Relaxed structures: BiSbSe2Te

One point defect at a time was put into a sheet of BiSbSe2Te: Se vacancy (next to 2 Bi and 1 Sb); Te vacancy (next to 4 Bi and 2 Sb). The perfect cell has 20 atoms. Its lattice was held, and the atoms relaxed.

A neutral Te vacancy (next to 4 Bi and 2 Sb) in a sheet of BiSbSe2Te, 20-atom cell, spin-polarized, relaxed in PBEsol (GPAW):
19
Lattice="0 -8.2534 0 7.1652 4.1267 0 0 0 20.2593" pbc="T T F"
Se 6.068 2.063 6.52
Se 2.299 -4.137 6.568
Se 2.299 0.011 6.568
Se 6.065 -2.063 6.805
Sb 1.299 -6.19 8.135
Bi 4.72 -4.249 8.108
Sb 1.185 -2.063 8.1
Bi 4.72 0.122 8.108
Te 0 -4.127 10.13
Te 3.583 -2.063 10.13
Te 0 0 10.13
Sb 5.867 2.063 12.125
Bi 2.445 -4.249 12.152
Sb 5.981 -2.063 12.159
Bi 2.445 0.122 12.152
Se 1.1 -2.063 13.454
Se 1.097 -6.19 13.739
Se 4.867 -4.137 13.691
Se 4.867 0.011 13.691
